Crystal record: Al4B2N2AsP3 (P1)

This crystal was built from Ga2BNP2 (Cm; itself made from GaP by substitution) by replacing Ga by Al, then replacing 25% of the P by As in an ordered pattern.

How was it computed?
Structure relaxed by HSE06 in the program VASP. Also run on that structure: RPA@r2SCAN (VASP). Relaxed separately: r2SCAN (VASP).

Computing times, on virtual CPUs of a shared Intel Xeon server
Method | k-points | One run
HSE06 (VASP) | 3×3×3 | 5.8 min on 8 CPUs
r2SCAN (VASP) | 6×7×6 | 3 min on 6 CPUs
LAK (VASP) | 6×7×6 | 8.6 min on 2 CPUs
MGGAC (VASP) | 6×7×6 | 6.5 min on 2 CPUs
RPA@r2SCAN (VASP) | n/a | 99 min on 16 CPUs
One run is the wall time to compute the 12-atom cell from scratch, at fixed geometry with those k-points, plus any analysis of its bands, orbitals and charges, which differs between methods. Semilocal runs correct the energies, forces and stresses of HSE06 (VASP) for a coarse k-mesh, and a single run's time leaves them out. The RPA's time for a cell covers about twenty starts of its program, on the primitive cell and several k-meshes, which count as one run.

The formation energy's elemental references include orthorhombic P. The RPA's numerical error is about 5 meV per atom in a crystal with a clear gap and 15 in one without, or at times three times that, so it doesn't resolve smaller differences. The HSE06 k-mesh is coarse, which can put its gap about 0.05 eV off.

Where are the atoms?
The crystal is triclinic (P1). Its primitive cell in extended XYZ format, in Å:
12
Lattice="5.6175 -1.6957 -0.0027 -2.0445 3.392 4.453 -2.0447 -3.3915 4.4526" pbc="T T T"
B -3.776 -0.041 8.828
B -1.714 0.041 4.384
N -0.182 0.002 4.115
N -0.206 -3.393 4.101
As -2.416 -1.695 5.389
P -2.375 1.695 5.359
P 2.623 -1.698 2.79
P 0.575 -1.693 7.248
Al 0.897 -0.004 5.71
Al 0.809 -3.386 5.72
Al 0.325 1.7 3.252
Al 0.307 -1.699 3.206

What is known of its stability?
At 0 K, PBEsol in the program VASP finds no imaginary vibration at the zone centre.

What does the calculation predict?
Band gap (eV): HSE06 gives 1.02, r2SCAN gives 0.68
Formation energy (eV/atom): HSE06 gives −0.613, r2SCAN gives −0.648, RPA@r2SCAN gives −0.659
Volume per atom (Å³): HSE06 gives 14.14, r2SCAN gives 14.23
Harmonic-mean hole mass (m_e): r2SCAN gives 0.40

In HSE06 the gap is indirect. PBEsol in the program VASP disagrees on the band gap, giving 0.18 eV. Local-orbital PBEsol in the program SIESTA disagrees on the band gap, giving 0.21 eV.